Magnetic moments of Mn2CoBGe (I4/mcm)

The starting structure is that of Mn3GeC (I4/mcm), with the Mn on one of its sites replaced by Co, and C replaced by B.

Method
VASP relaxed the atoms and the lattice in PBE, with PBE PAW potentials (B, Mn_pv, Co, Ge_d), a 520 eV cutoff, Gaussian smearing of 0.1 eV and 7×7×7 k-points along the computed cell's own vectors. The spins are collinear and spin–orbit coupling is left out, so no moment has an orbital part. An atom's moment is the part within a sphere round it, so the atoms' moments needn't add up to the cell's. In a test, such moments on V to Ni lay typically 0.2 to 0.4 μB from measured ordered moments. In a test, a search of spin orders like the one below ended with antiparallel spins for three in four known antiferromagnets, and with parallel ones for seven in eight ferromagnets.

Computing times, on virtual CPUs of a shared server
Method | k-points | Work | Runs | Total CPU time
PBE (VASP) | 7×7×7 | 1 cell of 10 atoms, relaxed | 7 | 12 h
A total includes any relaxation, mostly from another method's geometry, and further runs for band edges, spin states, other properties or references, whose cells and meshes can differ.

The PBE formation energy is against the pure elements, each relaxed by the same method, and has no fitted corrections. In a test on known compounds, such values lay typically 0.05 eV per atom from measured enthalpies, and over 0.18 in one case of ten. It doesn't show whether the crystal is stable against other compounds.

Structure
The crystal is tetragonal (I4/mcm). Its 10-atom cell in fractional coordinates:
a, b, c = 5.468, 5.468, 5.468 Å; α, β, γ = 121.87°, 121.87°, 86.79°
B 0.5 0.5 0
B 0 0 0
Mn 0.32 0.18 0.5
Mn 0.18 0.68 0.8601
Mn 0.68 0.82 0.5
Mn 0.82 0.32 0.1399
Co 0.75 0.75 0
Co 0.25 0.25 0
Ge 0.75 0.25 0.5
Ge 0.25 0.75 0.5

Spin moments in μB, in the same order of atoms:
PBE: −0.08 −0.08 1.39 1.39 1.39 1.39 −0.37 −0.37 −0.07 −0.07

Results
Net spin moment of the 10-atom cell: PBE gives 4.54 μB
Formation energy: PBE gives −0.064 eV/atom
Volume: PBE gives 11.21 Å³ per atom

In PBE the state given has antiparallel spins that don't cancel, and no gap or one of under 0.1 eV. Its spins started with sizes of 4 μB on Mn and 2.5 μB on Co. The crystal was first relaxed from a start with parallel spins, and two other patterns of signs were then tried at that geometry. The first state is the one given. The nearest other had antiparallel spins that cancel, and lay 40 meV per atom of Co or Mn above it. An order that wasn't tried may lie lower. The relaxation kept the symmetry of the atoms and their starting spins. Any distortions of under 0.02 Å were then averaged out.